Relaxed structures: PtCoB2

Biaxial strain was applied to PtCoB2 in the (001) plane. Positive strain is tensile. Indices refer to the conventional cell of the ordered crystal (I-4m2). The atoms and the rest of the lattice relaxed, so that the only stress is the imposed one.

PtCoB2 (I-4m2), relaxed in RPBE (SIESTA):
{"group": "I-4m2", "cell": {"a": 3.185, "c": 15.104}, "sites": [["B", "4e", 0, 0, 0.3315], ["B", "4f", 0, 0.5, 0.1046], ["Co", "4e", 0, 0, 0.1991], ["Pt", "4f", 0, 0.5, 0.5567]]}

PtCoB2 (I-4m2), +0.5% biaxial strain in the (001) plane, relaxed in PBE (VASP):
{"group": "I-4m2", "cell": {"a": 3.184, "c": 14.898}, "sites": [["B", "4e", 0, 0, 0.3317], ["B", "4f", 0, 0.5, 0.1049], ["Co", "4e", 0, 0, 0.1989], ["Pt", "4f", 0, 0.5, 0.5565]]}

PtCoB2 (I-4m2), +0.5% biaxial strain in the (001) plane, relaxed in RPBE (SIESTA):
{"group": "I-4m2", "cell": {"a": 3.201, "c": 15.008}, "sites": [["B", "4e", 0, 0, 0.1681], ["B", "4f", 0, 0.5, 0.6042], ["Co", "4e", 0, 0, 0.3012], ["Pt", "4f", 0, 0.5, 0.0562]]}

PtCoB2 (I-4m2), +1% biaxial strain in the (001) plane, relaxed in PBE (VASP):
{"group": "I-4m2", "cell": {"a": 3.2, "c": 14.815}, "sites": [["B", "4e", 0, 0, 0.1678], ["B", "4f", 0, 0.5, 0.6047], ["Co", "4e", 0, 0, 0.3012], ["Pt", "4f", 0, 0.5, 0.0561]]}

PtCoB2 (I-4m2), +1% biaxial strain in the (001) plane, relaxed in RPBE (SIESTA):
{"group": "I-4m2", "cell": {"a": 3.217, "c": 14.93}, "sites": [["B", "4e", 0, 0, 0.3324], ["B", "4f", 0, 0.5, 0.104], ["Co", "4e", 0, 0, 0.1987], ["Pt", "4f", 0, 0.5, 0.5559]]}

PtCoB2 (I-4m2), +1.5% biaxial strain in the (001) plane, relaxed in PBE (VASP):
{"group": "I-4m2", "cell": {"a": 3.216, "c": 14.738}, "sites": [["B", "4e", 0, 0, 0.3326], ["B", "4f", 0, 0.5, 0.1045], ["Co", "4e", 0, 0, 0.1986], ["Pt", "4f", 0, 0.5, 0.5558]]}

PtCoB2 (I-4m2), +1.5% biaxial strain in the (001) plane, relaxed in RPBE (SIESTA):
{"group": "I-4m2", "cell": {"a": 3.233, "c": 14.855}, "sites": [["B", "4e", 0, 0, 0.1672], ["B", "4f", 0, 0.5, 0.604], ["Co", "4e", 0, 0, 0.3014], ["Pt", "4f", 0, 0.5, 0.0555]]}

PtCoB2 (I-4m2), +1.5% biaxial strain in the (001) plane, other dimensions held, relaxed in PBE (VASP):
{"group": "I-4m2", "cell": {"a": 3.216, "c": 14.987}, "sites": [["B", "4e", 0, 0, 0.3321], ["B", "4f", 0, 0.5, 0.1052], ["Co", "4e", 0, 0, 0.1988], ["Pt", "4f", 0, 0.5, 0.5566]]}

PtCoB2 (I-4m2), +1.5% biaxial strain in the (001) plane, other dimensions held, relaxed in RPBE (SIESTA):
{"group": "I-4m2", "cell": {"a": 3.233, "c": 15.103}, "sites": [["B", "4e", 0, 0, 0.3323], ["B", "4f", 0, 0.5, 0.1046], ["Co", "4e", 0, 0, 0.1988], ["Pt", "4f", 0, 0.5, 0.5565]]}
